Cubic SrCaCdGa from first principles

SrCaCdGa was modelled from SrCaMgGa (F-43m) by replacing Mg by Cd.

Method
The geometry is from PBEsol (our DFT code, 420 eV cutoff) under symmetry constraints. Values from the hybrid HSE06 (our DFT code) follow a separate relaxation.

Computing times, on virtual CPUs of a shared AMD EPYC server
Method | k-points | One run
PBEsol (our DFT code) | 8×8×8 | 18 s on 1 CPU
r2SCAN (our DFT code) | 8×8×8 | 25 s on 1 CPU
OFR2 (VASP) | 8×8×8 | not given
HSE06 (our DFT code) | 7×7×7 | 32 s on 4 CPUs
HSEsol (our DFT code) | 7×7×7 | 34 s on 4 CPUs
One run is the wall time to compute the 4-atom cell from scratch, at fixed geometry with those k-points, plus any analysis of its bands, orbitals and charges, which differs between methods.

The plasma energy is the unscreened one, from the bands' slopes on the Fermi surface, which was sampled on a fine grid of its own, and not on the k-mesh. It is not the plasmon's energy, which is shifted by transitions between bands. Among metals that have been measured, Drude fits to optical data mostly come within 10% of such values for simple and noble metals. They are up to about 40% lower for transition metals and their compounds, and lower still for strongly correlated ones. The resistivity is only the part that phonons cause in a perfect, ordered crystal, by the Boltzmann equation with harmonic phonons and no thermal expansion. In tests, half of 74 compounds measured 1.1 to 2 times r2SCAN's value, or 1.2 to 2.1 times PBEsol's, in part from their defects. A quarter measured more, carbides often several times as much, and a few about a third less than was computed. HSE06 tends to make a metal's bands too wide and its moments too large, so a GGA is often nearer to measurement.

Structure
The crystal is cubic (F-43m). Its primitive cell in POSCAR format:
SrCaCdGa
1.0
0 3.8007 3.8007
3.8007 0 3.8007
3.8007 3.8007 0
Cd Ca Ga Sr
1 1 1 1
Direct
0.75 0.75 0.75
0.5 0.5 0.5
0.25 0.25 0.25
0 0 0

Properties
Property | Method and value
Formation energy (eV/atom) | PBEsol gives −0.361, HSE06 gives −0.338
Volume per atom (Å³) | PBEsol gives 27.45, HSE06 gives 29.12
Resistivity from phonons at 300 K (mean over directions), in μΩ cm | PBEsol gives 31.9
Drude plasma energy (mean over directions), in eV | PBEsol gives 4.98

It has no band gap in PBEsol. It has none in HSE06 or HSEsol either.

Stability
At 0 K, PBEsol finds no imaginary vibration in a supercell of 32 atoms.